Trigonal Ti2TaWN4 from first principles

The starting structure is that of WN (P-6m2), with 1/2 of the W replaced by Ti and 1/4 of the W replaced by Ta in one ordered arrangement.

We optimised the atoms and lattice with plane-wave PBEsol in VASP, keeping the symmetry. For comparison we relaxed it with the machine-learned potential MACE-MPA-0.

Computing times, on virtual CPUs of a shared server
Method | k-points | One run
PBEsol (VASP) | 16×16×4 | 3.5 min on 1 CPU
SCAN (VASP) | 16×16×4 | 7.1 min on 2 CPUs
MACE-MPA-0 | n/a | under 1 s on 1 CPU
One run is the wall time to compute the 8-atom cell from scratch, at fixed geometry with those k-points, plus any analysis of its bands, orbitals and charges, which differs between methods.

The density of states is a broadened average over interpolated bands, and can be 20% or more from the value at the Fermi level itself.

Property | PBEsol | MACE-MPA-0
Formation energy (eV/atom) | −1.317 | −1.088
Volume per atom (Å³) | 9.95 | 10.04
Bulk modulus (GPa) | n/a | 333
Density of states at E_F (states/eV per atom) | 0.40 | n/a

It has no band gap in PBEsol, and the states at the Fermi level are mainly Ti d.

At 0 K, MACE-MPA-0 finds no imaginary vibration in a supercell of 32 atoms.

Trigonal, P3m1 (No. 156), with a = 2.878 Å, c = 11.100 Å
N 1a (0, 0, 0.9962), 1a (0, 0, 0.7493), 1a (0, 0, 0.4994), 1a (0, 0, 0.2548)
Ti 1b (1/3, 2/3, 0.8690), 1b (1/3, 2/3, 0.6314)
Ta 1b (1/3, 2/3, 0.1204)
W 1b (1/3, 2/3, 0.3795)